Relaxed structures: Mo2S2SeTe

A uniaxial stress strained Mo2S2SeTe along [0001]. Positive strain is tensile. The atoms and the rest of the lattice relaxed, so that the only stress is the imposed one.

Mo2S2SeTe (P3m1), -2% uniaxial strain along [0001], relaxed in PBE+D3(BJ) (VASP):
{"group": "P3m1", "cell": {"a": 3.265, "c": 12.381}, "sites": [["Mo", "1a", 0, 0, 0.7539], ["Mo", "1c", "2/3", "1/3", 0.2389], ["S", "1c", "2/3", "1/3", 0.6309], ["S", "1c", "2/3", "1/3", 0.8772], ["Se", "1a", 0, 0, 0.1049], ["Te", "1a", 0, 0, 0.3942]]}

Mo2S2SeTe (P3m1), -1% uniaxial strain along [0001], relaxed in PBE+D3(BJ) (VASP):
{"group": "P3m1", "cell": {"a": 3.263, "c": 12.508}, "sites": [["Mo", "1a", 0, 0, 0.7539], ["Mo", "1c", "2/3", "1/3", 0.239], ["S", "1c", "2/3", "1/3", 0.6318], ["S", "1c", "2/3", "1/3", 0.8761], ["Se", "1a", 0, 0, 0.1061], ["Te", "1a", 0, 0, 0.3931]]}

Mo2S2SeTe (P3m1), +1% uniaxial strain along [0001], relaxed in PBE+D3(BJ) (VASP):
{"group": "P3m1", "cell": {"a": 3.26, "c": 12.76}, "sites": [["Mo", "1a", 0, 0, 0.7537], ["Mo", "1c", "2/3", "1/3", 0.2393], ["S", "1c", "2/3", "1/3", 0.6337], ["S", "1c", "2/3", "1/3", 0.8738], ["Se", "1a", 0, 0, 0.1086], ["Te", "1a", 0, 0, 0.3909]]}

Mo2S2SeTe (P3m1), +2% uniaxial strain along [0001], relaxed in PBE+D3(BJ) (VASP):
{"group": "P3m1", "cell": {"a": 3.258, "c": 12.887}, "sites": [["Mo", "1a", 0, 0, 0.7536], ["Mo", "1c", "2/3", "1/3", 0.2395], ["S", "1c", "2/3", "1/3", 0.6346], ["S", "1c", "2/3", "1/3", 0.8727], ["Se", "1a", 0, 0, 0.1099], ["Te", "1a", 0, 0, 0.3898]]}

Mo2S2SeTe (P3m1), +2% uniaxial strain along [0001], other dimensions held, relaxed in PBE+D3(BJ) (VASP):
{"group": "P3m1", "cell": {"a": 3.261, "c": 12.887}, "sites": [["Mo", "1a", 0, 0, 0.7535], ["Mo", "1c", "2/3", "1/3", 0.2396], ["S", "1c", "2/3", "1/3", 0.6347], ["S", "1c", "2/3", "1/3", 0.8726], ["Se", "1a", 0, 0, 0.11], ["Te", "1a", 0, 0, 0.3897]]}
